Crystal record: Cu2InBiO6 (R3)

Cu2InBiO6 was built from Mg2GaBiO6 (R3) by replacing Mg by Cu, then replacing Ga by In.

How was it computed?
Structure relaxed by r2SCAN in our DFT code. Relaxed separately: the hybrid HSE06 (our DFT code), PBEsol (our DFT code) and the machine-learned potential MACE-MPA-0.

Computing times, on virtual CPUs of a shared AMD EPYC server
Method | k-points | One run
r2SCAN (our DFT code) | 7×7×7 | 96 s on 1 CPU
r2SCAN (VASP) | 7×7×7 | not given
PBEsol (our DFT code) | 7×7×7 | 72 s on 1 CPU
TPSS (VASP) | 7×7×7 | not given
TASK (VASP) | 7×7×7 | not given
HSE06 (our DFT code) | 7×7×7 | 75 s on 6 CPUs
MACE-MPA-0 | n/a | under 1 s on 1 CPU
PBEsol+DMFT (w2dynamics) | 8×8×8 | not given
One run is the wall time to compute the 10-atom cell from scratch, at fixed geometry with those k-points, plus any analysis of its bands, orbitals and charges, which differs between methods. DMFT's k-points and times are for primitive cells, which can have fewer atoms, and one run covers its bands and all the iterations of its loop.

Where are the atoms?
data_Cu2InBiO6
_symmetry_space_group_name_H-M 'R3'
_symmetry_Int_Tables_number 146
_cell_length_a 5.353
_cell_length_b 5.353
_cell_length_c 13.606
_cell_angle_alpha 90
_cell_angle_beta 90
_cell_angle_gamma 120
loop_
_atom_site_label
_atom_site_fract_x
_atom_site_fract_y
_atom_site_fract_z
O1 0.3145 0.271 0.1103
O2 0.0978 0.3466 0.2781
Cu1 0 0 0.2034
Cu2 0 0 0.7032
In1 0 0 0.4879
Bi1 0 0 0.9813

In has 6 O at 2.16 to 2.28 Å; Cu has 6 O at 1.94 to 2.03 Å; Bi has 6 O at 2.33 to 2.36 Å.

What does the calculation predict?
Property | r2SCAN | HSE06 | PBEsol | MACE-MPA-0
Formation energy (eV/atom) | −0.990 | −0.620 | −0.910 | −1.022
Volume per atom (Å³) | 11.26 | 11.25 | 11.24 | 11.89
Bulk modulus (GPa) | n/a | n/a | 126 | 124
Shear modulus (GPa) | n/a | n/a | 46 | 33
Debye temperature from elasticity (K) | n/a | n/a | 356 | 306
Highest TO phonon at Γ (cm⁻¹) | 528 | 526 | 511 | 467

It has no band gap in r2SCAN. It has none in HSE06 either. The hybrid B1WC in the program VASP has no result, as it failed a test of convergence. Dynamical mean-field theory (PBEsol+DMFT in w2dynamics; U = 9.4 eV and J = 0.98 eV on Cu d; a static U of 8 eV on O p) describes the paramagnet at 600 K. Such results depend on U and J, and some true Mott insulators stay metals. The paramagnet is a Fermi liquid. It has a mass enhancement of 1.3 and no large unscreened d moment.

What is known of its stability?
At 0 K, r2SCAN finds no imaginary vibration at the zone centre, though HSE06 finds it unstable, with imaginary vibration at the zone centre (down to 496i cm⁻¹).